Relaxed structures: Hf2TiS2Se4

In Hf2TiS2Se4, one Hf atom in 8 was replaced by V or Nb. All runs used one cell of 36 atoms, in which the atoms and the lattice relaxed.

V substituting for Hf in Hf2TiS2Se4 (P-3m1), 1 in 8, spin-polarized, relaxed in r2SCAN+D3(BJ):
{"group": "P3m1", "cell": {"a": 7.239, "c": 18.021}, "sites": [["Hf", "1a", 0, 0, 0.6736], ["Hf", "3d", 0.5, 0, 0.6732], ["Hf", "3d", 0.5, 0.0001, 0.326], ["S", "1b", "1/3", "2/3", 0.0735], ["S", "1c", "2/3", "1/3", 0.9277], ["S", "3d", 0.1673, 0.3346, 0.9278], ["S", "3d", 0.3323, 0.1662, 0.0737], ["Se", "1b", "1/3", "2/3", 0.4157], ["Se", "1b", "1/3", "2/3", 0.7627], ["Se", "1c", "2/3", "1/3", 0.2364], ["Se", "1c", "2/3", "1/3", 0.5834], ["Se", "3d", 0.1613, 0.3226, 0.2392], ["Se", "3d", 0.1665, 0.3329, 0.5839], ["Se", "3d", 0.3225, 0.1612, 0.4128], ["Se", "3d", 0.3337, 0.1669, 0.7628], ["Ti", "1a", 0, 0, 0.9926], ["Ti", "3d", 0.5032, 0.0063, 0.0036], ["V", "1a", 0, 0, 0.3258]]}

V substituting for Hf in Hf2TiS2Se4 (P-3m1), 1 in 8, spin-polarized, relaxed in rVV10:
{"group": "P3m1", "cell": {"a": 7.318, "c": 18.068}, "sites": [["Hf", "1a", 0, 0, 0.674], ["Hf", "3d", 0.5, 0, 0.6733], ["Hf", "3d", 0.5, 0.0001, 0.3258], ["S", "1b", "1/3", "2/3", 0.074], ["S", "1c", "2/3", "1/3", 0.9268], ["S", "3d", 0.1669, 0.3338, 0.927], ["S", "3d", 0.3331, 0.1665, 0.0747], ["Se", "1b", "1/3", "2/3", 0.4173], ["Se", "1b", "1/3", "2/3", 0.7644], ["Se", "1c", "2/3", "1/3", 0.2347], ["Se", "1c", "2/3", "1/3", 0.5818], ["Se", "3d", 0.1606, 0.3212, 0.2376], ["Se", "3d", 0.1664, 0.3328, 0.5823], ["Se", "3d", 0.321, 0.1605, 0.4141], ["Se", "3d", 0.3339, 0.1669, 0.7645], ["Ti", "1a", 0, 0, 0.99], ["Ti", "3d", 0.5043, 0.0086, 0.0045], ["V", "1a", 0, 0, 0.3255]]}

Nb substituting for Hf in Hf2TiS2Se4 (P-3m1), 1 in 8, relaxed in r2SCAN+D3(BJ):
{"group": "P3m1", "cell": {"a": 7.245, "c": 18.036}, "sites": [["Hf", "1a", 0, 0, 0.6738], ["Hf", "3d", 0, 0.5, 0.6735], ["Hf", "3d", 0.5001, 0.0001, 0.326], ["Nb", "1a", 0, 0, 0.3257], ["S", "1b", "1/3", "2/3", 0.0737], ["S", "1c", "2/3", "1/3", 0.9278], ["S", "3d", 0.1668, 0.3337, 0.9276], ["S", "3d", 0.3329, 0.1665, 0.0735], ["Se", "1b", "1/3", "2/3", 0.4154], ["Se", "1b", "1/3", "2/3", 0.7626], ["Se", "1c", "2/3", "1/3", 0.2367], ["Se", "1c", "2/3", "1/3", 0.5839], ["Se", "3d", 0.164, 0.3279, 0.2371], ["Se", "3d", 0.1665, 0.333, 0.5842], ["Se", "3d", 0.3278, 0.1639, 0.4149], ["Se", "3d", 0.3336, 0.1668, 0.7628], ["Ti", "1a", 0, 0, 0.0003], ["Ti", "3d", 0.0001, 0.5, 0.0005]]}

Nb substituting for Hf in Hf2TiS2Se4 (P-3m1), 1 in 8, relaxed in rVV10:
{"group": "P3m1", "cell": {"a": 7.321, "c": 18.082}, "sites": [["Hf", "1a", 0, 0, 0.6742], ["Hf", "3d", 0.5, 0, 0.6738], ["Hf", "3d", 0.5001, 0.0002, 0.3258], ["Nb", "1a", 0, 0, 0.3252], ["S", "1b", "1/3", "2/3", 0.0746], ["S", "1c", "2/3", "1/3", 0.9269], ["S", "3d", 0.1669, 0.3337, 0.9267], ["S", "3d", 0.3329, 0.1664, 0.0742], ["Se", "1b", "1/3", "2/3", 0.4169], ["Se", "1b", "1/3", "2/3", 0.7646], ["Se", "1c", "2/3", "1/3", 0.2348], ["Se", "1c", "2/3", "1/3", 0.5825], ["Se", "3d", 0.1641, 0.3282, 0.2351], ["Se", "3d", 0.1665, 0.333, 0.5827], ["Se", "3d", 0.3279, 0.1639, 0.4164], ["Se", "3d", 0.3337, 0.1668, 0.7647], ["Ti", "1a", 0, 0, 0.0002], ["Ti", "3d", 0.0001, 0.5, 0.0005]]}
